Relaxed structures: NbCr4Ga

In NbCr4Ga, one Ga atom in 4 was replaced by Si or Sn. All runs used one cell of 24 atoms, in which the atoms and the lattice relaxed.

NbCr4Ga (F-43m), relaxed in r2SCAN (our DFT code):
{"group": "F-43m", "cell": {"a": 6.796}, "sites": [["Cr", "16e", 0.1236, 0.1236, 0.6236], ["Ga", "4c", 0.25, 0.25, 0.25], ["Nb", "4a", 0, 0, 0]]}

NbCr4Ga (F-43m), relaxed in PBEsol (our DFT code):
{"group": "F-43m", "cell": {"a": 6.758}, "sites": [["Cr", "16e", 0.1238, 0.1238, 0.6238], ["Ga", "4c", 0.25, 0.25, 0.25], ["Nb", "4a", 0, 0, 0]]}

NbCr4Ga (F-43m), relaxed in AM05 (VASP):
{"group": "F-43m", "cell": {"a": 6.74}, "sites": [["Cr", "16e", 0.1238, 0.1238, 0.6238], ["Ga", "4c", 0.25, 0.25, 0.25], ["Nb", "4a", 0, 0, 0]]}

NbCr4Ga (F-43m), relaxed in mBEEF (VASP):
{"group": "F-43m", "cell": {"a": 6.716}, "sites": [["Cr", "16e", 0.1238, 0.1238, 0.6238], ["Ga", "4c", 0.25, 0.25, 0.25], ["Nb", "4a", 0, 0, 0]]}

NbCr4Ga (F-43m), relaxed in r2SCAN+rVV10 (our DFT code):
{"group": "F-43m", "cell": {"a": 6.78}, "sites": [["Cr", "16e", 0.1236, 0.1236, 0.6236], ["Ga", "4c", 0.25, 0.25, 0.25], ["Nb", "4a", 0, 0, 0]]}

NbCr4Ga (F-43m), relaxed in HSE06 (our DFT code):
{"group": "F-43m", "cell": {"a": 6.761}, "sites": [["Cr", "16e", 0.1234, 0.1234, 0.6234], ["Ga", "4c", 0.25, 0.25, 0.25], ["Nb", "4a", 0, 0, 0]]}

NbCr4Ga (F-43m), relaxed in HISS (our DFT code):
{"group": "F-43m", "cell": {"a": 6.733}, "sites": [["Cr", "16e", 0.1237, 0.1237, 0.6237], ["Ga", "4c", 0.25, 0.25, 0.25], ["Nb", "4a", 0, 0, 0]]}

Si substituting for Ga in NbCr4Ga (F-43m), 1 in 4, relaxed in r2SCAN (our DFT code):
{"group": "P-43m", "cell": {"a": 6.779}, "sites": [["Cr", "4e", 0.3738, 0.3738, 0.3738], ["Cr", "12i", 0.1255, 0.1255, 0.3726], ["Ga", "3c", 0, 0.5, 0.5], ["Nb", "4e", 0.2493, 0.2493, 0.7507], ["Si", "1a", 0, 0, 0]]}

Si substituting for Ga in NbCr4Ga (F-43m), 1 in 4, relaxed in PBEsol (our DFT code):
{"group": "P-43m", "cell": {"a": 6.742}, "sites": [["Cr", "4e", 0.3739, 0.3739, 0.3739], ["Cr", "12i", 0.1254, 0.1254, 0.3728], ["Ga", "3c", 0, 0.5, 0.5], ["Nb", "4e", 0.2493, 0.2493, 0.7507], ["Si", "1a", 0, 0, 0]]}

Si substituting for Ga in NbCr4Ga (F-43m), 1 in 4, relaxed in AM05 (VASP):
{"group": "P-43m", "cell": {"a": 6.724}, "sites": [["Cr", "4e", 0.3739, 0.3739, 0.3739], ["Cr", "12i", 0.1254, 0.1254, 0.3728], ["Ga", "3c", 0, 0.5, 0.5], ["Nb", "4e", 0.2493, 0.2493, 0.7507], ["Si", "1a", 0, 0, 0]]}

Si substituting for Ga in NbCr4Ga (F-43m), 1 in 4, relaxed in mBEEF (VASP):
{"group": "P-43m", "cell": {"a": 6.705}, "sites": [["Cr", "4e", 0.374, 0.374, 0.374], ["Cr", "12i", 0.1253, 0.1253, 0.3726], ["Ga", "3c", 0, 0.5, 0.5], ["Nb", "4e", 0.2492, 0.2492, 0.7508], ["Si", "1a", 0, 0, 0]]}

Si substituting for Ga in NbCr4Ga (F-43m), 1 in 4, relaxed in r2SCAN+rVV10 (our DFT code):
{"group": "P-43m", "cell": {"a": 6.763}, "sites": [["Cr", "4e", 0.3738, 0.3738, 0.3738], ["Cr", "12i", 0.1255, 0.1255, 0.3726], ["Ga", "3c", 0, 0.5, 0.5], ["Nb", "4e", 0.2493, 0.2493, 0.7507], ["Si", "1a", 0, 0, 0]]}

Si substituting for Ga in NbCr4Ga (F-43m), 1 in 4, relaxed in HSE06 (our DFT code):
{"group": "P-43m", "cell": {"a": 6.742}, "sites": [["Cr", "4e", 0.3736, 0.3736, 0.3736], ["Cr", "12i", 0.1257, 0.1257, 0.3724], ["Ga", "3c", 0, 0.5, 0.5], ["Nb", "4e", 0.2493, 0.2493, 0.7507], ["Si", "1a", 0, 0, 0]]}

Si substituting for Ga in NbCr4Ga (F-43m), 1 in 4, relaxed in HISS (our DFT code):
{"group": "P-43m", "cell": {"a": 6.715}, "sites": [["Cr", "4e", 0.3745, 0.3745, 0.3745], ["Cr", "12i", 0.125, 0.125, 0.3724], ["Ga", "3c", 0, 0.5, 0.5], ["Nb", "4e", 0.2495, 0.2495, 0.7505], ["Si", "1a", 0, 0, 0]]}

Sn substituting for Ga in NbCr4Ga (F-43m), 1 in 4, relaxed in r2SCAN (our DFT code):
{"group": "P-43m", "cell": {"a": 6.827}, "sites": [["Cr", "4e", 0.3744, 0.3744, 0.3744], ["Cr", "12i", 0.1274, 0.1274, 0.3765], ["Ga", "3c", 0, 0.5, 0.5], ["Nb", "4e", 0.2521, 0.2521, 0.7479], ["Sn", "1a", 0, 0, 0]]}

Sn substituting for Ga in NbCr4Ga (F-43m), 1 in 4, relaxed in PBEsol (our DFT code):
{"group": "P-43m", "cell": {"a": 6.789}, "sites": [["Cr", "4e", 0.3745, 0.3745, 0.3745], ["Cr", "12i", 0.1274, 0.1274, 0.3766], ["Ga", "3c", 0, 0.5, 0.5], ["Nb", "4e", 0.2521, 0.2521, 0.7479], ["Sn", "1a", 0, 0, 0]]}

Sn substituting for Ga in NbCr4Ga (F-43m), 1 in 4, relaxed in AM05 (VASP):
{"group": "P-43m", "cell": {"a": 6.773}, "sites": [["Cr", "4e", 0.3745, 0.3745, 0.3745], ["Cr", "12i", 0.1274, 0.1274, 0.3768], ["Ga", "3c", 0, 0.5, 0.5], ["Nb", "4e", 0.2521, 0.2521, 0.7479], ["Sn", "1a", 0, 0, 0]]}

Sn substituting for Ga in NbCr4Ga (F-43m), 1 in 4, relaxed in mBEEF (VASP):
{"group": "P-43m", "cell": {"a": 6.75}, "sites": [["Cr", "4e", 0.3745, 0.3745, 0.3745], ["Cr", "12i", 0.1272, 0.1272, 0.3767], ["Ga", "3c", 0, 0.5, 0.5], ["Nb", "4e", 0.2521, 0.2521, 0.7479], ["Sn", "1a", 0, 0, 0]]}

Sn substituting for Ga in NbCr4Ga (F-43m), 1 in 4, relaxed in r2SCAN+rVV10 (our DFT code):
{"group": "P-43m", "cell": {"a": 6.811}, "sites": [["Cr", "4e", 0.3743, 0.3743, 0.3743], ["Cr", "12i", 0.1275, 0.1275, 0.3765], ["Ga", "3c", 0, 0.5, 0.5], ["Nb", "4e", 0.2521, 0.2521, 0.7479], ["Sn", "1a", 0, 0, 0]]}

Sn substituting for Ga in NbCr4Ga (F-43m), 1 in 4, relaxed in HSE06 (our DFT code):
{"group": "P-43m", "cell": {"a": 6.79}, "sites": [["Cr", "4e", 0.3741, 0.3741, 0.3741], ["Cr", "12i", 0.1275, 0.1275, 0.3762], ["Ga", "3c", 0, 0.5, 0.5], ["Nb", "4e", 0.2521, 0.2521, 0.7479], ["Sn", "1a", 0, 0, 0]]}

Sn substituting for Ga in NbCr4Ga (F-43m), 1 in 4, relaxed in HISS (our DFT code):
{"group": "P-43m", "cell": {"a": 6.763}, "sites": [["Cr", "4e", 0.3747, 0.3747, 0.3747], ["Cr", "12i", 0.1266, 0.1266, 0.3771], ["Ga", "3c", 0, 0.5, 0.5], ["Nb", "4e", 0.2522, 0.2522, 0.7478], ["Sn", "1a", 0, 0, 0]]}
